Relaxed structures from a DFT study of S on O's site in TiO2 (I41/amd)

They can include metastable forms and reference structures, such as a clean host or a free molecule. Learned potentials proposed many of the starting structures, and made any amorphous part.

A periodic cell (O95STi48, charge +6), relaxed in r2SCAN:
144
Lattice="0 -7.5551 9.58 0 7.5551 9.58 -11.3326 -7.5551 0" pbc="T T T"
O -3.89 -2.909 0.801
Ti -7.447 -4.712 1.197
O -5.636 -4.793 1.641
O -1.897 -1.207 1.652
O -3.754 -4.744 3.18
O -3.792 -1.019 3.226
O -7.502 -4.793 3.257
O -0.008 -0.981 3.25
Ti -9.414 -8.481 3.626
Ti -5.625 -4.721 3.648
Ti -1.919 -0.985 3.63
Ti -5.687 -0.944 3.615
Ti -9.326 -4.709 3.692
O -9.475 -6.595 4.002
O -5.622 -6.627 4.04
O -1.874 -2.863 4.019
O -5.677 -2.848 4.015
O -1.907 0.912 3.969
O -9.419 -8.496 5.598
O -9.424 -4.704 5.616
O -5.589 -4.738 5.626
O -1.923 -4.745 5.561
O -1.924 -0.974 5.606
O -5.682 -0.946 5.582
O -1.915 2.825 5.597
Ti -9.431 -10.407 5.966
Ti -9.457 -6.618 5.965
Ti -5.748 -6.63 5.961
Ti -1.91 -2.895 5.995
Ti -9.427 -2.799 6.007
Ti -5.69 -2.835 5.998
Ti -5.629 0.937 5.952
Ti -1.907 0.863 5.98
O -0.014 -2.742 6.333
O -0.014 0.971 6.349
O -7.558 -6.6 6.369
O -7.557 -2.832 6.407
O -3.773 -2.814 6.42
O -3.773 0.933 6.376
O -0.006 4.705 6.434
O -3.644 -6.647 6.545
O -9.473 -6.548 7.945
O -1.895 0.954 7.943
O -9.499 -10.52 7.979
O -5.738 -6.679 7.999
O -1.855 -3.037 7.989
O -9.451 -2.75 8.003
O -5.664 -2.84 7.989
O -5.645 0.933 7.962
O -1.892 4.805 8.001
Ti -0.007 -2.565 8.243
Ti -3.974 -6.65 8.332
Ti -3.783 -2.842 8.347
Ti -0.028 1.059 8.29
Ti -7.572 -10.396 8.382
Ti -7.654 -6.612 8.408
Ti -11.321 -2.861 8.359
Ti -7.544 -2.821 8.41
Ti -7.467 0.942 8.411
Ti -3.766 0.93 8.351
O -0.008 -0.849 8.673
O -7.675 -8.511 8.763
O -1.85 -6.419 8.766
O -7.575 -4.713 8.797
O -3.733 -0.977 8.767
O -7.485 -0.942 8.82
O -3.758 2.827 8.77
O -0.042 2.869 8.788
O -3.796 -8.472 8.892
O -3.951 -4.787 8.874
O -0.035 6.623 8.997
O -10.952 -13.121 9.563
O -0.047 -2.77 10.207
O -7.389 -10.376 10.349
O -11.325 -6.626 10.32
O -7.585 -6.619 10.35
S -1.828 -6.363 10.305
O -3.756 0.929 10.339
O -11.195 -2.948 10.437
O -7.598 -2.83 10.4
O -3.771 -2.801 10.392
O -7.589 0.965 10.373
O -3.361 -6.625 10.585
Ti -3.822 -8.716 10.85
Ti -7.542 -8.51 10.752
Ti -11.315 -8.44 10.79
O -1.833 -4.878 10.774
Ti -11.33 -4.83 10.842
Ti -7.62 -4.721 10.761
Ti -3.981 -4.537 10.792
Ti -7.564 -0.935 10.787
Ti -3.793 -0.902 10.777
Ti -3.768 2.765 10.775
Ti -11.057 -11.949 10.929
Ti -11.316 -1.259 10.935
O -9.439 -8.563 11.152
O -5.644 -8.369 11.178
O -9.441 -4.798 11.207
O -5.713 -4.793 11.18
O -1.881 -0.967 11.154
O -5.67 -0.923 11.182
O -9.479 -0.84 11.2
O -1.882 2.846 11.166
O -9.298 -11.982 11.297
O -11.32 -8.488 12.714
O -7.55 -8.529 12.744
O -3.695 -4.668 12.692
O -0.039 -4.739 12.736
O -3.767 -0.952 12.746
O -11.327 -4.767 12.771
O -7.537 -4.701 12.788
O -7.553 -0.936 12.777
Ti -9.42 -8.52 13.148
Ti -1.894 -1.03 13.104
Ti -1.895 2.88 13.136
Ti -9.423 -4.711 13.184
Ti -5.688 -4.715 13.22
Ti -5.661 -0.959 13.168
Ti -1.895 -4.743 13.343
O -9.387 -6.621 13.549
O -1.872 0.921 13.512
O -9.451 -10.377 13.609
O -5.616 -6.607 13.569
O -9.429 -2.834 13.574
O -5.645 -2.827 13.57
O -1.84 -2.844 13.562
O -1.897 -0.969 15.14
O -9.49 -8.487 15.15
O -9.519 -4.738 15.161
O -5.633 -4.713 15.151
O -5.633 -0.951 15.178
Ti -1.88 0.925 15.335
Ti -9.31 -6.613 15.482
Ti -5.681 -2.821 15.575
Ti -1.899 -2.793 15.611
O -7.518 -6.552 15.917
O -7.57 -2.852 15.972
O -3.776 -2.846 15.992
O -0.132 0.953 16.056
O -9.337 -6.793 17.46
O -5.681 -2.806 17.549
Ti -11.091 -6.833 17.849
Ti -3.805 -2.857 17.94
O -7.558 -4.733 18.38

A periodic cell (O47STi24, charge +6), relaxed in r2SCAN:
72
Lattice="0 0 9.58 -7.5551 7.5551 0 -9.4438 -1.8888 4.79" pbc="T T T"
Ti -3.891 2.81 1.183
Ti -7.731 6.365 1.261
O -5.733 2.839 1.624
O -9.439 6.841 1.558
O -11.297 6.648 3.131
O -7.618 2.717 3.199
O -3.832 2.796 3.19
O -7.54 6.513 3.172
Ti -5.584 -0.918 3.39
Ti -5.72 2.835 3.57
Ti -9.489 3.003 3.574
Ti -9.447 6.731 3.603
O -5.677 0.906 4.045
O -1.813 1.015 3.962
O -5.676 4.708 4.002
O -13.159 4.798 4.035
O -9.449 4.777 3.952
O -9.497 0.657 4.3
O -9.477 6.682 5.541
S -7.529 -0.934 5.596
O -13.372 2.842 5.594
O -9.369 2.944 5.573
O -5.822 2.866 5.611
O -5.964 -0.931 5.664
Ti -1.871 1.036 5.94
Ti -5.511 1.125 5.99
Ti -13.017 4.569 5.978
Ti -5.657 4.743 6.008
Ti -9.365 4.874 6.006
Ti -9.672 1.255 6.057
O -3.782 0.966 6.318
O -7.765 0.369 6.372
O -11.431 1.019 6.386
O -11.287 4.722 6.35
O -7.547 4.83 6.421
O -15.291 5.298 6.365
O -5.765 1.025 7.872
O -1.932 0.955 7.907
O -13.288 4.696 7.87
O -9.458 1.092 7.958
O -9.454 4.837 7.969
O -5.693 4.822 7.993
Ti -11.429 1.026 8.407
Ti -3.799 1.006 8.374
Ti -7.549 4.693 8.377
Ti -11.33 4.758 8.401
Ti -7.608 0.953 8.481
Ti -15.108 4.713 8.493
O -11.413 6.652 8.735
O -7.571 -0.932 8.771
O -11.389 2.89 8.788
O -7.563 2.875 8.767
O -3.837 2.877 8.769
O -7.555 6.791 9
O -3.827 0.982 10.313
O -7.595 0.948 10.355
O -11.392 1 10.363
O -15.097 4.731 10.362
O -7.589 4.661 10.406
O -11.285 4.77 10.354
Ti -7.533 -0.948 10.736
Ti -11.31 6.644 10.675
Ti -7.616 2.768 10.831
Ti -11.349 2.875 10.785
O -9.454 -0.904 11.101
O -5.626 -0.893 11.092
O -13.243 2.879 11.196
O -9.48 2.867 11.195
O -7.522 -0.972 12.615
O -11.347 2.803 12.796
Ti -9.472 -0.958 12.985
Ti -13.244 2.871 13.147

A periodic cell (O95STi48, charge +6), relaxed in r2SCAN:
144
Lattice="0 -7.5551 9.58 0 7.5551 9.58 -11.3326 -7.5551 0" pbc="T T T"
S -9.383 -6.614 0.808
O -3.735 -2.83 0.793
Ti -7.346 -4.553 1.196
O -5.627 -4.725 1.546
O -9.642 -5.329 1.595
O -1.923 -0.824 1.599
O -7.637 -4.675 3.084
O -11.313 -8.613 3.194
O -3.802 -4.732 3.17
O -3.784 -0.957 3.182
Ti -5.65 -4.722 3.63
Ti -5.681 -0.964 3.592
Ti -1.948 -0.936 3.666
Ti -9.454 -8.506 3.775
Ti -9.461 -4.712 3.769
O -5.761 -6.61 3.973
O -5.705 -2.845 3.99
O -1.912 -2.838 3.998
O -1.826 0.947 4
O -9.456 -6.608 4.076
O -9.424 -8.52 5.637
O -9.432 -4.698 5.635
O -5.672 -4.719 5.561
O -1.893 -4.726 5.564
O -5.628 -0.952 5.561
O -1.889 -0.951 5.592
O -1.881 2.846 5.593
Ti -5.542 0.944 5.897
Ti -9.441 -10.468 6.003
Ti -5.673 -6.61 5.98
Ti -1.902 -2.863 5.981
Ti -9.438 -2.756 6.005
Ti -5.641 -2.818 5.989
Ti -1.853 0.95 5.981
Ti -9.414 -6.611 6.052
O -11.33 -10.376 6.394
O -11.307 -6.605 6.387
O -7.551 -6.607 6.399
O -3.802 -6.601 6.362
O -11.327 -2.815 6.413
O -7.554 -2.816 6.404
O -3.769 -2.842 6.396
O -3.725 0.947 6.364
O -1.895 -6.642 7.916
O -5.612 0.939 7.932
O -9.459 -10.531 7.982
O -9.428 -6.604 8.003
O -5.664 -6.612 7.959
O -1.86 -2.934 7.991
O -5.664 -2.802 7.982
O -9.452 -2.7 7.989
O -1.86 0.96 7.964
O -1.868 4.813 7.992
Ti -7.461 0.945 8.13
Ti -7.556 -10.389 8.336
Ti -11.321 -6.579 8.33
Ti -11.33 -2.858 8.347
Ti -7.548 -2.827 8.34
Ti -0.004 -2.741 8.33
Ti -7.521 -6.609 8.374
Ti -3.777 -6.613 8.374
Ti -3.77 -2.845 8.385
Ti -3.732 0.942 8.379
O -11.32 -8.506 8.738
O -7.561 -8.522 8.776
O -3.809 -8.497 8.786
O -11.309 -4.688 8.76
O -7.556 -4.697 8.78
O -3.79 -4.733 8.781
O -3.709 -0.951 8.764
O -7.513 -0.876 8.834
O -3.729 2.838 8.773
O -11.329 -0.759 9.021
O -0.015 -5.002 9.056
O -0.029 0.941 10.329
O -7.677 -10.38 10.383
O -11.283 -10.331 10.367
O -7.521 -6.611 10.357
O -3.84 -6.612 10.362
O -11.319 -2.897 10.404
O -7.674 -2.841 10.388
O -3.762 -2.84 10.361
O -3.762 0.939 10.351
O -7.828 0.942 10.488
Ti -3.679 -0.957 10.731
Ti -3.683 2.827 10.735
Ti -7.565 -8.459 10.768
Ti -3.855 -8.503 10.752
Ti -11.31 -8.426 10.809
Ti -11.315 -4.804 10.814
Ti -7.571 -4.762 10.77
Ti -3.862 -4.739 10.752
Ti -7.343 -1.113 10.782
Ti -0.204 -4.465 10.856
Ti -0.206 6.349 10.872
O -5.625 -0.936 11.13
O -5.688 -8.557 11.167
O -9.447 -8.458 11.159
O -9.449 -4.765 11.164
O -1.931 -4.801 11.185
O -5.692 -4.667 11.168
O -1.868 -0.968 11.173
O -9.641 -0.345 11.181
O -1.872 2.825 11.18
O -7.558 -8.496 12.744
O -7.56 -4.723 12.749
O -7.634 -0.989 12.67
O -3.797 -0.936 12.745
O -0.003 -0.937 12.746
O -11.311 -12.165 12.765
O -3.788 -4.717 12.764
O -0.004 2.826 12.756
Ti -9.433 -8.5 13.143
Ti -9.438 -4.724 13.146
Ti -5.688 -4.697 13.174
Ti -1.954 -4.711 13.239
Ti -1.903 -0.95 13.177
Ti -5.642 -0.942 13.209
Ti -1.908 2.84 13.178
O -9.433 -6.612 13.507
O -5.646 -6.611 13.542
O -1.918 0.94 13.544
O -9.434 -10.381 13.584
O -9.433 -2.837 13.581
O -5.703 -2.818 13.571
O -1.909 -2.831 13.577
O -9.435 -8.488 15.129
O -9.439 -4.734 15.133
O -5.631 -4.713 15.141
O -5.665 -0.945 15.143
O -1.898 -0.946 15.141
Ti -9.417 -6.612 15.472
Ti -1.96 0.941 15.507
Ti -5.645 -2.847 15.57
Ti -1.903 -2.806 15.575
O -7.484 -6.605 15.856
O -0.012 0.945 15.862
O -7.556 -2.843 15.982
O -3.772 -2.825 15.982
O -9.398 -6.63 17.371
O -5.671 -2.868 17.564
Ti -0.008 0.917 17.73
Ti -3.776 -2.825 17.97
O -7.52 -4.794 18.409

A periodic cell (O47STi24, charge +6), relaxed in r2SCAN:
72
Lattice="0 0 9.58 -7.5551 7.5551 0 -9.4438 -1.8888 4.79" pbc="T T T"
Ti -3.888 2.845 1.182
Ti -7.724 6.336 1.264
O -5.726 2.743 1.633
O -9.449 6.731 1.561
O -11.292 6.631 3.139
O -7.605 2.698 3.181
O -3.801 2.761 3.198
O -7.485 6.417 3.155
Ti -5.567 -1.01 3.6
Ti -5.695 2.692 3.596
Ti -9.495 2.945 3.555
Ti -9.454 6.674 3.585
O -1.734 0.971 3.939
O -5.687 0.879 4.007
O -5.643 4.591 4.036
O -13.159 4.699 3.976
O -9.451 4.737 3.954
O -9.512 0.72 4.195
O -9.543 6.657 5.529
O -5.429 -0.987 5.563
O -5.889 2.757 5.635
O -13.446 2.854 5.592
O -9.293 2.927 5.561
Ti -1.9 1.011 5.916
Ti -5.517 0.867 5.959
Ti -9.658 1.246 5.987
Ti -5.673 4.571 6.046
Ti -13.038 4.685 5.951
Ti -9.411 4.849 5.992
O -7.654 0.317 6.217
O -15.188 5.314 6.23
O -3.771 1.059 6.342
O -11.415 1.046 6.359
O -11.285 4.57 6.378
O -7.556 4.901 6.41
S -8.266 -0.962 6.814
O -1.945 0.899 7.914
O -5.755 0.974 7.882
O -9.406 1.109 7.883
O -13.285 4.668 7.888
O -5.7 4.765 7.98
O -9.455 4.85 7.973
O -7.732 -0.954 8.237
Ti -7.567 4.849 8.344
Ti -11.394 0.997 8.382
Ti -3.812 0.967 8.387
Ti -7.552 1.198 8.443
Ti -11.338 4.729 8.407
Ti -15.051 4.467 8.521
O -11.446 6.622 8.745
O -3.832 2.839 8.79
O -11.359 2.855 8.786
O -7.575 2.951 8.75
O -7.575 6.756 8.983
O -7.575 0.866 10.248
O -11.35 0.968 10.333
O -3.791 0.962 10.328
O -15.06 4.787 10.303
O -7.526 4.637 10.408
O -11.332 4.737 10.36
Ti -11.363 6.642 10.711
Ti -11.376 2.854 10.772
Ti -7.495 -0.975 10.948
Ti -7.605 2.748 10.858
O -9.45 -0.915 11.132
O -5.651 -0.901 11.165
O -13.259 2.799 11.181
O -9.472 2.836 11.179
O -7.545 -1.011 12.762
O -11.345 2.766 12.781
Ti -9.538 -0.95 12.987
Ti -13.245 2.814 13.174

A periodic cell (O95STi48, charge +6), relaxed in r2SCAN:
144
Lattice="0 -7.5551 9.58 0 7.5551 9.58 -11.3326 -7.5551 0" pbc="T T T"
O -3.707 -2.838 0.79
Ti -7.351 -4.739 1.141
O -9.509 -5.334 1.342
O -5.611 -4.631 1.584
O -1.914 -0.872 1.585
S -10.12 -6.615 1.933
O -11.237 -8.67 3.102
O -7.631 -4.687 3.08
O -3.784 -4.754 3.195
O -3.762 -0.937 3.196
O -9.582 -6.619 3.365
Ti -5.638 -4.721 3.615
Ti -5.676 -0.961 3.615
Ti -1.929 -0.957 3.628
Ti -9.398 -8.716 3.738
Ti -9.398 -4.518 3.726
O -5.767 -6.623 3.963
O -5.689 -2.847 4.004
O -1.879 -2.845 3.992
O -1.727 0.932 3.973
O -9.42 -8.405 5.519
O -9.421 -4.823 5.513
O -5.665 -4.736 5.558
O -1.878 -4.729 5.584
O -5.677 -0.965 5.584
O -1.909 -0.951 5.564
O -1.907 2.815 5.561
Ti -5.69 -6.623 5.957
Ti -1.916 -2.863 5.977
Ti -5.659 -2.841 5.994
Ti -5.612 0.932 5.961
Ti -1.893 0.931 5.971
Ti -9.425 -10.505 6.075
Ti -9.421 -2.74 6.074
Ti -9.418 -6.613 6.251
O -11.326 -10.31 6.386
O -11.329 -6.611 6.415
O -7.552 -6.617 6.417
O -3.809 -6.617 6.363
O -11.329 -2.908 6.398
O -7.565 -2.903 6.408
O -3.777 -2.84 6.394
O -3.76 0.934 6.371
O -1.928 -6.641 7.939
O -9.467 -10.502 7.998
O -5.664 -6.625 7.967
O -1.876 -2.924 7.978
O -5.666 -2.837 7.99
O -9.461 -2.749 7.994
O -5.637 0.929 7.954
O -1.905 0.944 7.968
O -1.883 4.774 7.979
O -9.441 -6.612 8.059
Ti -0.03 -2.74 8.317
Ti -0.032 4.664 8.324
Ti -7.546 -10.393 8.394
Ti -3.782 -6.621 8.39
Ti -3.783 -2.851 8.391
Ti -7.541 -2.846 8.394
Ti -7.503 0.934 8.373
Ti -3.805 0.934 8.398
Ti -0.1 0.965 8.368
Ti -7.461 -6.619 8.458
O -7.564 -8.519 8.808
O -3.814 -8.51 8.794
O -7.554 -4.721 8.812
O -3.805 -4.741 8.791
O -7.511 -0.952 8.772
O -3.733 -0.961 8.787
O -0.011 -0.948 8.757
O -3.749 2.825 8.792
O -0.006 2.839 8.774
O -0.058 6.737 8.937
O -0.062 -4.929 8.957
O -7.707 -10.429 10.385
O -11.277 -10.32 10.359
O -7.484 -6.621 10.396
O -3.848 -6.624 10.37
O -11.279 -2.918 10.384
O -3.715 -2.856 10.367
O -7.708 -2.813 10.389
O -7.308 0.935 10.351
O -3.793 0.929 10.373
O -0.046 0.934 10.354
Ti -7.354 -0.949 10.725
Ti -7.563 -8.53 10.781
Ti -3.856 -8.516 10.758
Ti -11.321 -8.434 10.83
Ti -11.316 -4.81 10.835
Ti -7.56 -4.712 10.785
Ti -3.854 -4.741 10.757
Ti -0.198 -4.472 10.766
Ti -3.7 -0.967 10.753
Ti -3.7 2.823 10.755
Ti -0.195 6.34 10.782
O -9.517 -0.338 10.91
O -5.684 -8.601 11.189
O -9.445 -8.429 11.2
O -9.442 -4.817 11.207
O -1.916 -4.815 11.166
O -5.683 -4.648 11.19
O -5.614 -1.059 11.165
O -1.867 -0.967 11.193
O -1.866 2.823 11.197
O -11.237 -12.122 12.674
O -7.637 -0.997 12.66
O -11.324 -8.479 12.771
O -7.556 -8.49 12.772
O -11.321 -4.76 12.778
O -3.76 -4.752 12.775
O -7.554 -4.745 12.778
O -3.784 -0.936 12.773
Ti -9.425 -8.43 13.161
Ti -9.423 -4.805 13.166
Ti -5.673 -4.727 13.196
Ti -1.923 -4.732 13.201
Ti -5.635 -0.969 13.193
Ti -1.896 -0.962 13.193
Ti -1.897 2.821 13.191
O -9.412 -10.313 13.608
O -9.419 -6.619 13.631
O -5.651 -6.622 13.572
O -9.413 -2.924 13.617
O -5.689 -2.841 13.585
O -1.877 -2.848 13.568
O -1.906 0.93 13.572
O -5.663 -0.953 15.139
O -9.441 -8.5 15.211
O -9.444 -4.742 15.217
O -5.68 -4.724 15.165
O -1.884 -0.967 15.16
Ti -1.981 0.928 15.526
Ti -9.356 -6.624 15.633
Ti -5.664 -2.849 15.575
Ti -1.921 -2.839 15.562
O -0.008 0.933 15.915
O -7.522 -6.619 15.97
O -3.781 -2.851 15.976
O -7.568 -2.779 15.989
O -9.427 -6.632 17.566
O -5.673 -2.852 17.571
Ti -0.036 0.919 17.736
Ti -3.792 -2.837 17.973
O -7.513 -4.736 18.349

A periodic cell (O47STi24, charge +6), relaxed in HSE06:
72
Lattice="0 0 9.58 -7.5551 7.5551 0 -9.4438 -1.8888 4.79" pbc="T T T"
Ti -3.822 2.743 1.191
Ti -7.669 6.275 1.277
O -5.711 2.727 1.64
O -9.435 6.715 1.591
O -7.594 2.662 3.183
O -3.812 2.813 3.181
O -7.543 6.531 3.162
O -11.295 6.613 3.184
Ti -5.574 -0.982 3.513
Ti -5.661 2.729 3.564
Ti -9.479 2.956 3.577
Ti -9.417 6.695 3.598
O -1.837 0.976 4.004
O -5.718 4.638 4.007
O -9.413 4.729 3.97
O -5.611 0.873 4.108
O -13.122 4.777 4.103
O -9.507 0.691 4.266
O -9.445 6.646 5.539
O -13.256 2.779 5.6
O -9.478 2.936 5.584
O -5.696 2.893 5.631
O -6.148 -0.955 5.84
Ti -1.956 1 5.961
Ti -5.585 1.139 6.023
Ti -9.613 1.241 6.034
Ti -13.082 4.516 6.004
Ti -5.649 4.766 6.047
Ti -9.426 4.864 6.007
O -7.6 0.841 6.334
O -15.115 4.79 6.343
S -7.616 -0.97 6.372
O -3.816 0.848 6.373
O -11.384 0.897 6.407
O -11.315 4.804 6.403
O -7.545 4.83 6.44
O -7.548 -0.958 7.905
O -1.971 0.921 7.947
O -9.469 1.031 7.944
O -5.709 1.056 7.95
O -13.223 4.583 7.957
O -9.438 4.806 7.969
O -5.68 4.827 7.978
Ti -3.847 0.917 8.405
Ti -11.382 0.981 8.407
Ti -7.594 1.152 8.365
Ti -15.07 4.488 8.387
Ti -11.334 4.72 8.418
Ti -7.572 4.782 8.356
O -11.312 2.841 8.822
O -3.812 2.841 8.796
O -7.574 2.9 8.772
O -11.426 6.599 8.811
O -7.588 6.73 9.02
O -7.577 0.783 10.202
O -15.105 4.852 10.215
O -3.82 0.922 10.344
O -11.441 0.951 10.371
O -7.595 4.579 10.432
O -11.285 4.723 10.379
Ti -11.345 2.838 10.781
Ti -11.303 6.582 10.759
Ti -7.597 2.677 10.857
Ti -7.558 -0.972 10.98
O -5.651 -0.957 11.239
O -9.487 -0.919 11.2
O -9.458 2.753 11.212
O -13.242 2.91 11.217
O -7.567 -0.991 12.769
O -11.336 2.796 12.776
Ti -9.581 -0.964 13.043
Ti -13.209 2.795 13.172

A periodic cell (O47STi24, charge +5, net moment 1 μB), relaxed in HSE06:
72
Lattice="0 0 9.58 -7.5551 7.5551 0 -9.4438 -1.8888 4.79" pbc="T T T"
S -1.63 0.966 0.796
Ti -3.98 2.91 1.188
Ti -7.335 6.336 1.249
O -9.336 7.165 1.529
O -5.709 2.812 1.595
O -3.715 2.892 3.098
O -7.571 6.522 3.136
O -11.25 6.556 3.09
O -7.548 2.76 3.186
Ti -5.633 -0.985 3.622
Ti -5.677 2.825 3.63
Ti -9.448 2.896 3.58
Ti -9.415 6.636 3.706
O -5.591 0.928 3.99
O -1.864 0.959 4.016
O -13.164 4.701 4.014
O -9.42 4.709 4.012
O -5.638 4.702 4.012
O -9.404 0.806 4.178
O -5.629 -0.964 5.542
O -13.13 2.813 5.594
O -5.702 2.821 5.564
O -9.431 2.892 5.62
O -9.434 6.628 5.562
Ti -5.645 0.925 5.923
Ti -1.937 0.981 5.99
Ti -9.263 1.189 6.036
Ti -13.112 4.72 5.985
Ti -5.641 4.7 5.998
Ti -9.398 4.793 6.049
O -11.254 0.44 6.306
O -7.545 0.826 6.368
O -3.809 0.952 6.358
O -15.043 4.714 6.391
O -11.284 4.745 6.43
O -7.53 4.735 6.43
O -5.696 0.949 7.939
O -1.912 0.941 7.851
O -9.478 1.032 7.931
O -13.194 4.717 7.972
O -5.657 4.742 7.987
O -9.401 4.805 7.984
Ti -3.848 0.956 8.288
Ti -7.551 0.901 8.396
Ti -7.517 4.644 8.367
Ti -15.038 4.681 8.408
Ti -11.3 4.758 8.388
Ti -11.348 0.982 8.52
O -7.586 -0.967 8.778
O -7.559 2.829 8.788
O -3.825 2.813 8.799
O -11.313 2.869 8.83
O -11.369 6.639 8.802
O -7.496 6.769 8.996
O -7.571 0.911 10.328
O -11.359 0.967 10.367
O -3.66 0.955 10.37
O -7.572 4.648 10.399
O -15.09 4.705 10.351
O -11.228 4.762 10.399
Ti -7.559 -1.005 10.724
Ti -7.625 2.711 10.795
Ti -11.343 2.893 10.799
Ti -11.507 6.571 10.762
O -9.425 -0.94 11.165
O -5.68 -0.919 11.153
O -9.448 2.808 11.225
O -13.203 2.856 11.207
O -7.517 -0.969 12.726
O -11.305 2.781 12.776
Ti -9.379 -0.942 13.008
Ti -13.198 2.813 13.167

A periodic cell (O47STi24, charge +4), relaxed in HSE06:
72
Lattice="0 0 9.58 -7.5551 7.5551 0 -9.4438 -1.8888 4.79" pbc="T T T"
S -1.273 0.955 0.905
Ti -3.962 2.844 1.164
Ti -7.325 6.351 1.264
O -9.39 7.163 1.533
O -5.709 2.898 1.609
O -3.712 2.876 3.088
O -7.557 6.531 3.139
O -11.252 6.565 3.088
O -7.546 2.75 3.193
Ti -5.652 -0.981 3.612
Ti -5.659 2.83 3.62
Ti -9.446 2.88 3.586
Ti -9.421 6.63 3.677
O -5.587 0.929 3.978
O -1.849 0.958 3.998
O -13.162 4.704 4.018
O -9.403 4.707 3.999
O -5.626 4.707 4.019
O -9.418 0.813 4.188
O -5.644 -0.966 5.544
O -9.436 6.627 5.544
O -13.103 2.804 5.584
O -5.686 2.825 5.56
O -9.445 2.893 5.617
Ti -5.618 0.914 5.927
Ti -1.955 0.988 5.965
Ti -13.097 4.698 5.98
Ti -5.632 4.695 5.999
Ti -9.39 4.795 6.037
Ti -9.254 1.186 6.07
O -11.282 0.422 6.309
O -3.806 0.95 6.342
O -7.532 0.859 6.381
O -15.029 4.677 6.394
O -7.525 4.737 6.431
O -11.278 4.754 6.425
O -1.925 0.933 7.822
O -5.676 0.94 7.929
O -9.459 1.045 7.951
O -13.184 4.73 7.979
O -5.649 4.739 7.991
O -9.391 4.786 7.975
Ti -3.809 0.956 8.35
Ti -7.507 0.9 8.407
Ti -15.028 4.692 8.419
Ti -7.515 4.654 8.379
Ti -11.29 4.755 8.399
Ti -11.335 0.974 8.495
O -7.575 -0.961 8.785
O -7.532 2.835 8.8
O -3.776 2.827 8.776
O -11.309 2.87 8.817
O -11.317 6.63 8.791
O -7.496 6.753 8.987
O -7.525 0.915 10.343
O -11.365 0.97 10.347
O -3.956 0.959 10.321
O -15.106 4.708 10.352
O -7.616 4.661 10.402
O -11.221 4.769 10.389
Ti -11.493 6.646 10.744
Ti -7.562 -0.999 10.758
Ti -7.608 2.724 10.805
Ti -11.335 2.915 10.786
O -5.686 -0.987 11.174
O -9.435 -0.923 11.17
O -9.441 2.789 11.223
O -13.198 2.868 11.202
O -7.537 -0.959 12.734
O -11.297 2.802 12.765
Ti -9.442 -0.939 13.02
Ti -13.189 2.82 13.174

A periodic cell (O47STi24, charge +3, net moment 1 μB), relaxed in HSE06:
72
Lattice="0 0 9.58 -7.5551 7.5551 0 -9.4438 -1.8888 4.79" pbc="T T T"
S -1.272 0.737 0.962
Ti -3.84 2.855 1.199
Ti -7.319 6.352 1.257
O -9.388 6.859 1.43
O -5.685 2.869 1.626
O -7.555 6.533 3.143
O -11.266 6.593 3.08
O -7.565 2.732 3.188
O -3.774 2.833 3.164
Ti -5.664 -0.961 3.612
Ti -5.663 2.82 3.605
Ti -9.44 2.924 3.564
Ti -9.437 6.648 3.665
O -5.629 0.925 3.995
O -1.867 0.964 3.957
O -13.149 4.715 4.003
O -9.426 4.722 3.969
O -5.645 4.706 4.014
O -9.451 0.716 4.267
O -5.637 -0.96 5.549
O -9.461 6.639 5.527
O -13.229 2.838 5.567
O -5.721 2.825 5.572
O -9.359 2.933 5.582
Ti -5.676 0.925 5.956
Ti -1.978 1.031 5.958
Ti -13.114 4.71 5.972
Ti -5.63 4.687 5.991
Ti -9.394 4.82 6.044
Ti -9.373 1.237 6.082
O -7.571 0.852 6.402
O -11.316 1.019 6.399
O -3.817 0.983 6.352
O -15.034 4.75 6.4
O -11.285 4.724 6.413
O -7.53 4.779 6.427
O -1.929 0.9 7.837
O -5.674 0.947 7.939
O -9.432 1.016 7.999
O -13.191 4.711 7.973
O -5.645 4.706 7.975
O -9.405 4.782 7.968
Ti -7.539 0.907 8.385
Ti -11.345 0.999 8.391
Ti -3.813 0.971 8.359
Ti -15.045 4.698 8.425
Ti -11.313 4.747 8.399
Ti -7.512 4.66 8.373
O -7.565 -0.967 8.795
O -7.53 2.825 8.791
O -3.753 2.827 8.797
O -11.315 2.864 8.814
O -11.358 6.627 8.784
O -7.45 6.665 8.916
O -11.351 0.97 10.349
O -7.544 0.912 10.351
O -3.896 0.96 10.357
O -7.575 4.643 10.386
O -15.1 4.707 10.354
O -11.275 4.75 10.376
Ti -11.517 6.62 10.73
Ti -7.583 -0.988 10.754
Ti -7.556 2.721 10.8
Ti -11.325 2.868 10.785
O -5.706 -0.97 11.178
O -9.449 -0.935 11.173
O -9.437 2.821 11.212
O -13.202 2.855 11.199
O -7.545 -0.969 12.741
O -11.299 2.781 12.771
Ti -9.445 -0.997 13.03
Ti -13.199 2.824 13.175
